Relaxed structures: SrCa2ZnN

In SrCa2ZnN, one N atom in 6 was replaced by C or O. All runs used one cell of 30 atoms, in which the atoms and the lattice relaxed.

SrCa2ZnN (started in Pmmm), relaxed in HSEsol:
{"group": "P2/m", "cell": {"a": 4.835, "b": 4.844, "c": 5.23, "beta": 90.01}, "sites": [["Ca", "1f", 0, 0.5, 0.5], ["Ca", "1g", 0.5, 0, 0.5], ["N", "1c", 0, 0, 0.5], ["Sr", "1a", 0, 0, 0], ["Zn", "1e", 0.5, 0.5, 0]]}

C substituting for N in SrCa2ZnN (Pmmm), 1 in 6, relaxed in r2SCAN:
{"group": "C2/m", "cell": {"a": 14.407, "b": 9.799, "c": 11.679, "beta": 112.45}, "sites": [["C", "2b", 0, 0.5, 0], ["Ca", "2c", 0, 0, 0.5], ["Ca", "2d", 0, 0.5, 0.5], ["Ca", "4g", 0, 0.2439, 0], ["Ca", "4i", 0.1672, 0, 0.1685], ["Ca", "4i", 0.1707, 0.5, 0.1734], ["Ca", "8j", 0.1653, 0.2505, 0.6629], ["N", "2a", 0, 0, 0], ["N", "4i", 0.1651, 0, 0.6637], ["N", "4i", 0.1669, 0.5, 0.6647], ["Sr", "4i", 0.0829, 0, 0.8318], ["Sr", "4i", 0.0856, 0.5, 0.8297], ["Sr", "4i", 0.2488, 0, 0.498], ["Zn", "4e", 0.25, 0.25, 0], ["Zn", "8j", 0.0838, 0.2495, 0.3354]]}

C substituting for N in SrCa2ZnN (Pmmm), 1 in 6, relaxed in PBEsol:
{"group": "C2/m", "cell": {"a": 14.261, "b": 9.702, "c": 11.56, "beta": 112.43}, "sites": [["C", "2b", 0, 0.5, 0], ["Ca", "2c", 0, 0, 0.5], ["Ca", "2d", 0, 0.5, 0.5], ["Ca", "4g", 0, 0.2443, 0], ["Ca", "4i", 0.167, 0, 0.1684], ["Ca", "4i", 0.1704, 0.5, 0.1731], ["Ca", "8j", 0.1653, 0.2505, 0.6632], ["N", "2a", 0, 0, 0], ["N", "4i", 0.1651, 0, 0.6639], ["N", "4i", 0.167, 0.5, 0.6646], ["Sr", "4i", 0.0831, 0, 0.8321], ["Sr", "4i", 0.0856, 0.5, 0.8302], ["Sr", "4i", 0.2489, 0, 0.4982], ["Zn", "4e", 0.25, 0.25, 0], ["Zn", "8j", 0.0836, 0.2494, 0.335]]}

C substituting for N in SrCa2ZnN (Pmmm), 1 in 6, relaxed in HSE06:
{"group": "C2/m", "cell": {"a": 14.464, "b": 9.855, "c": 11.733, "beta": 112.36}, "sites": [["C", "2b", 0, 0.5, 0], ["Ca", "2c", 0, 0, 0.5], ["Ca", "2d", 0, 0.5, 0.5], ["Ca", "4g", 0, 0.2439, 0], ["Ca", "4i", 0.1674, 0, 0.1686], ["Ca", "4i", 0.1705, 0.5, 0.1737], ["Ca", "8j", 0.1652, 0.2506, 0.6629], ["N", "2a", 0, 0, 0], ["N", "4i", 0.1651, 0, 0.6635], ["N", "4i", 0.1668, 0.5, 0.6645], ["Sr", "4i", 0.0829, 0, 0.8317], ["Sr", "4i", 0.0853, 0.5, 0.8294], ["Sr", "4i", 0.249, 0, 0.498], ["Zn", "4e", 0.25, 0.25, 0], ["Zn", "8j", 0.084, 0.2492, 0.3359]]}

C substituting for N in SrCa2ZnN (Pmmm), 1 in 6, relaxed in HSEsol:
{"group": "C2/m", "cell": {"a": 14.307, "b": 9.754, "c": 11.607, "beta": 112.32}, "sites": [["C", "2b", 0, 0.5, 0], ["Ca", "2c", 0, 0, 0.5], ["Ca", "2d", 0, 0.5, 0.5], ["Ca", "4g", 0, 0.244, 0], ["Ca", "4i", 0.1673, 0, 0.1687], ["Ca", "4i", 0.1705, 0.5, 0.1737], ["Ca", "8j", 0.1652, 0.2506, 0.6629], ["N", "2a", 0, 0, 0], ["N", "4i", 0.165, 0, 0.6635], ["N", "4i", 0.1669, 0.5, 0.6643], ["Sr", "4i", 0.083, 0, 0.8318], ["Sr", "4i", 0.0855, 0.5, 0.8293], ["Sr", "4i", 0.249, 0, 0.498], ["Zn", "4e", 0.25, 0.25, 0], ["Zn", "8j", 0.0838, 0.2491, 0.336]]}

O substituting for N in SrCa2ZnN (Pmmm), 1 in 6, relaxed in r2SCAN:
{"group": "C2/m", "cell": {"a": 14.304, "b": 9.713, "c": 11.582, "beta": 112.64}, "sites": [["Ca", "2c", 0, 0, 0.5], ["Ca", "2d", 0, 0.5, 0.5], ["Ca", "4g", 0, 0.246, 0], ["Ca", "4i", 0.1672, 0, 0.1663], ["Ca", "4i", 0.1688, 0.5, 0.1687], ["Ca", "8j", 0.1669, 0.2499, 0.6666], ["N", "2a", 0, 0, 0], ["N", "4i", 0.1659, 0.5, 0.6689], ["N", "4i", 0.168, 0, 0.6682], ["O", "2b", 0, 0.5, 0], ["Sr", "4i", 0.0831, 0, 0.8325], ["Sr", "4i", 0.0841, 0.5, 0.8317], ["Sr", "4i", 0.2499, 0, 0.4995], ["Zn", "4e", 0.25, 0.25, 0], ["Zn", "8j", 0.0835, 0.2527, 0.3294]]}

O substituting for N in SrCa2ZnN (Pmmm), 1 in 6, relaxed in PBEsol:
{"group": "C2/m", "cell": {"a": 14.173, "b": 9.613, "c": 11.474, "beta": 112.68}, "sites": [["Ca", "2c", 0, 0, 0.5], ["Ca", "2d", 0, 0.5, 0.5], ["Ca", "4g", 0, 0.2463, 0], ["Ca", "4i", 0.1671, 0, 0.1665], ["Ca", "4i", 0.1687, 0.5, 0.1686], ["Ca", "8j", 0.1669, 0.2499, 0.6666], ["N", "2a", 0, 0, 0], ["N", "4i", 0.1658, 0.5, 0.669], ["N", "4i", 0.1681, 0, 0.6682], ["O", "2b", 0, 0.5, 0], ["Sr", "4i", 0.0832, 0, 0.8326], ["Sr", "4i", 0.0842, 0.5, 0.8315], ["Sr", "4i", 0.2499, 0, 0.4995], ["Zn", "4e", 0.25, 0.25, 0], ["Zn", "8j", 0.0835, 0.2524, 0.3298]]}

O substituting for N in SrCa2ZnN (Pmmm), 1 in 6, relaxed in HSE06:
{"group": "C2/m", "cell": {"a": 14.373, "b": 9.77, "c": 11.635, "beta": 112.6}, "sites": [["Ca", "2c", 0, 0, 0.5], ["Ca", "2d", 0, 0.5, 0.5], ["Ca", "4g", 0, 0.2456, 0], ["Ca", "4i", 0.1672, 0, 0.1663], ["Ca", "4i", 0.169, 0.5, 0.1688], ["Ca", "8j", 0.1668, 0.2499, 0.6664], ["N", "2a", 0, 0, 0], ["N", "4i", 0.1659, 0.5, 0.6691], ["N", "4i", 0.1678, 0, 0.6682], ["O", "2b", 0, 0.5, 0], ["Sr", "4i", 0.083, 0, 0.8323], ["Sr", "4i", 0.0842, 0.5, 0.831], ["Sr", "4i", 0.2498, 0, 0.4995], ["Zn", "4e", 0.25, 0.25, 0], ["Zn", "8j", 0.0837, 0.253, 0.3297]]}

O substituting for N in SrCa2ZnN (Pmmm), 1 in 6, relaxed in HSEsol:
{"group": "C2/m", "cell": {"a": 14.216, "b": 9.666, "c": 11.502, "beta": 112.54}, "sites": [["Ca", "2c", 0, 0, 0.5], ["Ca", "2d", 0, 0.5, 0.5], ["Ca", "4g", 0, 0.246, 0], ["Ca", "4i", 0.1673, 0, 0.1662], ["Ca", "4i", 0.1688, 0.5, 0.1686], ["Ca", "8j", 0.1668, 0.2499, 0.6666], ["N", "2a", 0, 0, 0], ["N", "4i", 0.1658, 0.5, 0.6692], ["N", "4i", 0.1679, 0, 0.6682], ["O", "2b", 0, 0.5, 0], ["Sr", "4i", 0.0829, 0, 0.8323], ["Sr", "4i", 0.084, 0.5, 0.8312], ["Sr", "4i", 0.2498, 0, 0.4995], ["Zn", "4e", 0.25, 0.25, 0], ["Zn", "8j", 0.0837, 0.2531, 0.3296]]}
